Crystal record: TiRuAl2 (P-6m2)

TiRuAl2 was modelled from TiAgAl2 (P-6m2; itself made from Ag by substitution) by replacing Ag by Ru.

How was it computed?
We optimised the atoms and lattice with plane-wave r2SCAN in VASP, keeping the symmetry. For comparison we relaxed it with PBEsol (VASP).

Computing times, on virtual CPUs of a shared Intel Xeon server
Method | k-points | One run
r2SCAN (VASP) | 15×15×4 | not given
PBEsol (VASP) | 15×15×4 | not given
LAK (VASP) | 15×15×4 | not given
HSE06 (VASP) | 12×12×4 | not given
RPA@r2SCAN (VASP) | n/a | not given
PBEsol+DMFT (w2dynamics) | 24×24×8 | 14 min on 6 CPUs
One run is the wall time to compute the 4-atom cell from scratch, at fixed geometry with those k-points, plus any analysis of its bands, orbitals and charges, which differs between methods. HSE06 (VASP) takes its exact exchange from every second k-point along each axis. The RPA's time for a cell covers about twenty starts of its program, on the primitive cell and several k-meshes, which count as one run. DMFT's k-points and times are for primitive cells, which can have fewer atoms, and one run covers its bands and all the iterations of its loop.

The thermal expansion is from quasi-harmonic theory to first order, for the perfect crystal. Against 74 measured crystals, r2SCAN's mean coefficient was typically 10% off, and one time in ten 30% or more. PBEsol's was no worse, at 9% and 21%. The phonons were computed in supercells, with k-meshes of their own and a smearing of 0.3 eV. The learned potential's expansion is only a rough guide: typically 10% off PBEsol's, and at times a third or more. A metal's electrons add a small part, which the learned potential leaves out. Against 8 measured crystals, r2SCAN and PBEsol were typically about a fifth too low across the c axis, and a tenth off along it. The c axis is each cell's own axis of highest symmetry.

Where are the atoms?
The crystal is hexagonal (P-6m2). Its primitive cell in POSCAR format:
TiRuAl2
1.0
2.8797 0 0
-1.4398 2.4939 0
0 0 8.4464
Al Ti Ru
2 1 1
Direct
0.3333 0.6667 0.7289
0.3333 0.6667 0.2711
0.6667 0.3333 0
0.6667 0.3333 0.5

What does the calculation predict?
Property | Method and value
Formation energy (eV/atom) | r2SCAN gives −0.408, PBEsol gives −0.359
Volume per atom (Å³) | r2SCAN gives 15.16, PBEsol gives 14.98
Mean linear thermal expansion coefficient at 300 K (10⁻⁶/K) | r2SCAN gives 8.06, PBEsol gives 8.49
Thermal expansion coefficient across the c axis at 300 K (10⁻⁶/K) | r2SCAN gives 7.7, PBEsol gives 8.0

It has no band gap in r2SCAN, and the states at the Fermi level are mainly Ti d and Ru d. It has none in HSE06 either. The machine-learned potential PET-OMAD-S disagrees on the mean linear thermal expansion coefficient at 300 K, giving 11.62 × 10⁻⁶/K. Dynamical mean-field theory (PBEsol+DMFT in w2dynamics; U = 4.7 eV and J = 0.62 eV on Ru d; U = 3.7 eV and J = 0.57 eV on Ti d) describes the paramagnet at 600 K. Such results depend on U and J. The paramagnet is a Fermi liquid. It has a mass enhancement of 1.2 and no large unscreened d moment.

What is known of its stability?
At 0 K, r2SCAN finds no imaginary vibration at the zone centre. The RPA's numerical error is about 5 meV per atom in a crystal with a clear gap and 15 in one without, or at times three times that, so it doesn't resolve smaller differences. In RPA@r2SCAN (VASP), at the r2SCAN geometry, this crystal's formation energy from the elements is −0.377 eV/atom.